Sr2CuSn3 (Cm)

Sr2CuSn3 was derived from Sr2AgSn3 (Cm) by replacing Ag by Cu.

The geometry is from PBEsol (420 eV cutoff) under symmetry constraints. Values from the hybrid HSE06 follow a separate relaxation.

Computing times, on virtual CPUs of a shared AMD EPYC server
Method | k-points | One run
PBEsol | 9×9×7 | 1.8 min on 1 CPU
r2SCAN | 9×9×7 | 3.1 min on 1 CPU
HSE06 | 7×7×6 | 99 s on 6 CPUs
One run is the wall time to compute the 6-atom cell from scratch, at fixed geometry with those k-points, plus any analysis of its bands, orbitals and charges, which differs between methods.

The plasma energy is the unscreened one, from the bands' slopes on the Fermi surface, which was sampled on a fine grid of its own, and not on the k-mesh. It is not the plasmon's energy, which is shifted by transitions between bands. Among metals that have been measured, Drude fits to optical data mostly come within 10% of such values for simple and noble metals. They are up to about 40% lower for transition metals and their compounds, and lower still for strongly correlated ones. The mean over directions is a root mean square. The resistivity is only the part that phonons cause in a perfect, ordered crystal, by the Boltzmann equation with harmonic phonons and no thermal expansion. In tests, half of 74 compounds measured 1.1 to 2 times r2SCAN's value, or 1.2 to 2.1 times PBEsol's, in part from their defects. A quarter measured more, carbides often several times as much, and a few about a third less than was computed. With a mean free path under about 3 nm a real metal's resistivity begins to saturate. That is left out, and may be why PBEsol puts titanium's and vanadium's about 25% high. Vanadium's is 60% high in r2SCAN, which makes its coupling too strong. The mean over directions is the inverse of the mean conductivity, and is near a polycrystal's value. HSE06 tends to make a metal's bands too wide and its moments too large, so a GGA is often nearer to measurement.

The crystal is monoclinic (Cm). Its primitive cell in JSON:
{"lattice_angstrom": [[5.8979, -2.3462, 0.1835], [5.8979, 2.3462, 0.1835], [-5.304, 0.0, 5.6201]], "species": ["Sr", "Sr", "Cu", "Sn", "Sn", "Sn"], "fractional": [[0.0133, 0.0133, 0.0018], [0.8908, 0.8908, 0.4026], [0.6215, 0.6215, 0.4464], [0.6275, 0.6275, 0.7999], [0.337, 0.337, 0.0486], [0.2583, 0.2583, 0.5811]]}

Formation energy (eV/atom): PBEsol gives −0.490, HSE06 gives −0.452
Volume per atom (Å³): PBEsol gives 26.68, HSE06 gives 27.85
Resistivity from phonons at 300 K (mean over directions), in μΩ cm: PBEsol gives 96.7
Drude plasma energy (mean over directions), in eV: PBEsol gives 2.95

It has no band gap in PBEsol. It has none in HSE06 either.

At 0 K, PBEsol finds no imaginary vibration in a supercell of 48 atoms.